Computed properties of Zn3N2 (I4/mmm)

Zn3N2 was built from Mn3N2 (I4/mmm) by replacing Mn by Zn.

Method
We optimised the atoms and lattice with plane-wave PBEsol in VASP, keeping the symmetry. For comparison we relaxed it with the machine-learned potential MACE-MPA-0.

Computing times, on virtual CPUs of a shared Intel Xeon server
Method | k-points | One run
PBEsol (VASP) | 14×14×14 | not given
r2SCAN (GPAW) | 14×14×14 | 35 min on 6 CPUs
OFR2 (VASP) | 14×14×14 | not given
HSE06 (VASP) | 8×8×8 | not given
RPA@PBEsol (VASP) | n/a | not given
MACE-MPA-0 | n/a | under 1 s on 1 CPU
One run is the wall time to compute the 5-atom cell from scratch, at fixed geometry with those k-points, plus any analysis of its bands, orbitals and charges, which differs between methods. The RPA's time for a cell covers about twenty starts of its program, on the primitive cell and several k-meshes, which count as one run.

A machine-learned potential finds that this structure, once disturbed, distorts and gains at least 114 meV per atom. The density of states is a broadened average over interpolated bands, and can be 20% or more from the value at the Fermi level itself.

Properties
Method | Formation energy (eV/atom) | Volume per atom (Å³) | Bulk modulus (GPa) | Density of states at E_F (states/eV per atom)
PBEsol | 0.217 | 11.52 | n/a | 0.10
MACE-MPA-0 | 0.233 | 11.97 | 134 | n/a

It has no band gap in PBEsol. Local-orbital PBEsol in the program SIESTA disagrees on the formation energy, giving 0.026 eV/atom.

Experiment
A sample of this composition has been made, with a cell that fits Ia-3 (quoted by Friedrich et al., 2011).

Stability
At 0 K, MACE-MPA-0 finds it unstable, with imaginary vibration in a supercell of 20 atoms (down to 201i cm⁻¹). In PBEsol it is unstable against its elements. The RPA's numerical error is about 5 meV per atom in a crystal with a clear gap and 15 in one without (40 in a magnetic metal), or at times three times that, so it doesn't resolve smaller differences. In RPA@PBEsol (VASP), at the PBEsol geometry and so with some strain energy, this crystal's formation energy from the elements is 0.245 eV/atom.

Structure
The crystal is tetragonal (I4/mmm). Its primitive cell in extended XYZ format, in Å:
5
Lattice="0 -3.0737 0 -3.0737 0 0 1.5369 -1.5369 -6.097" pbc="T T T"
N -1.537 -1.537 -4.258
N 0 -3.074 -1.839
Zn 0 0 0
Zn -1.537 -1.537 -2.116
Zn 0 -3.074 -3.981